Relaxed structures: In4SeS3

Biaxial strain was applied to In4SeS3 in the (001) plane. Positive strain is tensile. Indices refer to the conventional cell of the ordered crystal (P1). The atoms and the rest of the lattice relaxed, so that the only stress is the imposed one.

In4SeS3 (P1), relaxed in PBE+D3(BJ) (VASP):
8
Lattice="-5.9297 -0.0003 0.0005 -0.4908 5.8964 0.0004 2.8937 0.0571 -5.4672" pbc="T T T"
In -3.453 0.379 -4.192
In -0.681 3.399 -4.173
S -0.063 0.06 -3.763
Se -3.355 3.073 -3.803
S -0.254 2.939 -1.694
S -3.448 5.896 -1.7
In -0.064 5.517 -1.29
In -2.789 2.55 -1.25

In4SeS3 (P1), -1.5% biaxial strain in the (001) plane, relaxed in r2SCAN+D3(BJ) (VASP):
8
Lattice="-5.9619 0.1448 -0.03 -0.6377 5.9203 -0.03 2.8798 0.0124 -5.4378" pbc="T T T"
In -3.518 0.514 -4.216
In -0.822 3.461 -4.201
Se -3.452 3.162 -3.789
S -0.695 5.977 -3.755
S -2.999 0.101 -1.739
S -0.358 2.975 -1.738
In -2.852 2.612 -1.257
In -0.182 5.509 -1.296

In4SeS3 (P1), -1.5% biaxial strain in the (001) plane, relaxed in PBE+D3(BJ) (VASP):
8
Lattice="-5.84 -0.0012 0.0217 -0.4824 5.808 0.0214 2.8699 0.0386 -5.5202" pbc="T T T"
In -3.346 0.32 -4.206
In -0.619 3.301 -4.181
S -0.058 0.057 -3.804
Se -3.297 3.017 -3.818
S -0.238 2.884 -1.684
S -3.379 5.794 -1.674
In -0.094 5.47 -1.295
In -2.78 2.538 -1.245

In4SeS3 (P1), -0.75% biaxial strain in the (001) plane, relaxed in r2SCAN+D3(BJ) (VASP):
8
Lattice="-6.0074 0.146 -0.0442 -0.6427 5.9655 -0.0438 2.8889 0.0239 -5.414" pbc="T T T"
In -3.569 0.541 -4.214
In -0.852 3.508 -4.2
Se -3.481 3.19 -3.788
S -0.702 6.023 -3.751
S -3.034 0.111 -1.745
S -0.37 3.007 -1.745
In -2.863 2.623 -1.264
In -0.174 5.539 -1.3

In4SeS3 (P1), -0.75% biaxial strain in the (001) plane, relaxed in PBE+D3(BJ) (VASP):
8
Lattice="-5.8845 -0.0012 0.0122 -0.4861 5.8522 0.011 2.8825 0.0481 -5.4932" pbc="T T T"
In -3.401 0.35 -4.198
In -0.651 3.351 -4.177
S -0.061 0.058 -3.783
Se -3.325 3.045 -3.809
S -0.245 2.912 -1.689
S -3.411 5.844 -1.686
In -0.076 5.493 -1.292
In -2.782 2.543 -1.246

In4SeS3 (P1), +0.75% biaxial strain in the (001) plane, relaxed in r2SCAN+D3(BJ) (VASP):
8
Lattice="-6.0985 0.1485 -0.0736 -0.6527 6.0559 -0.0737 2.9067 0.0487 -5.3712" pbc="T T T"
In -3.667 0.591 -4.214
In -0.907 3.6 -4.204
Se -3.536 3.243 -3.791
S -0.716 6.115 -3.752
S -3.106 0.135 -1.758
S -0.396 3.072 -1.763
In -2.888 2.651 -1.281
In -0.162 5.606 -1.312

In4SeS3 (P1), +0.75% biaxial strain in the (001) plane, relaxed in PBE+D3(BJ) (VASP):
8
Lattice="-5.9734 -0.0012 -0.0117 -0.4935 5.9406 -0.0111 2.9039 0.0677 -5.4435" pbc="T T T"
In -3.501 0.404 -4.188
In -0.71 3.446 -4.172
Se -3.382 3.098 -3.799
S -0.064 0.061 -3.746
S -0.264 2.969 -1.7
S -3.482 5.947 -1.715
In -2.796 2.558 -1.255
In -0.053 5.545 -1.291

In4SeS3 (P1), +1.5% biaxial strain in the (001) plane, relaxed in r2SCAN+D3(BJ) (VASP):
8
Lattice="-6.144 0.1497 -0.089 -0.6577 6.1011 -0.0887 2.9151 0.0609 -5.351" pbc="T T T"
In -3.715 0.613 -4.214
In -0.933 3.645 -4.207
Se -3.563 3.267 -3.794
S -0.721 6.161 -3.753
S -3.142 0.148 -1.765
S -0.412 3.107 -1.773
In -2.903 2.665 -1.291
In -0.158 5.641 -1.319

In4SeS3 (P1), +1.5% biaxial strain in the (001) plane, relaxed in PBE+D3(BJ) (VASP):
8
Lattice="-6.0179 -0.0013 -0.0252 -0.4971 5.9848 -0.0239 2.9134 0.0788 -5.421" pbc="T T T"
In -3.551 0.43 -4.186
In -0.738 3.492 -4.172
Se -3.41 3.125 -3.796
S -0.067 0.062 -3.729
S -0.273 2.998 -1.708
S -3.52 6.001 -1.734
In -2.805 2.567 -1.26
In -0.043 5.574 -1.294

In4SeS3 (P1), +1.5% biaxial strain in the (001) plane, other dimensions held, relaxed in r2SCAN+D3(BJ) (VASP):
8
Lattice="-6.1437 0.1494 -0.0589 -0.6574 6.1008 -0.0588 2.9428 0.0356 -5.3916" pbc="T T T"
In -3.685 0.586 -4.215
In -0.904 3.618 -4.206
Se -3.541 3.247 -3.788
S -0.697 6.14 -3.749
S -3.135 0.142 -1.751
S -0.407 3.103 -1.757
In -2.905 2.665 -1.27
In -0.157 5.642 -1.301

In4SeS3 (P1), +1.5% biaxial strain in the (001) plane, other dimensions held, relaxed in PBE+D3(BJ) (VASP):
8
Lattice="-6.0179 -0.0013 0.0004 -0.4971 5.9848 0.0002 2.9367 0.0586 -5.4674" pbc="T T T"
In -3.523 0.404 -4.195
In -0.711 3.468 -4.18
S -0.044 0.044 -3.758
Se -3.391 3.107 -3.799
S -0.274 2.998 -1.701
S -3.514 5.998 -1.704
In -0.045 5.579 -1.284
In -2.811 2.571 -1.247
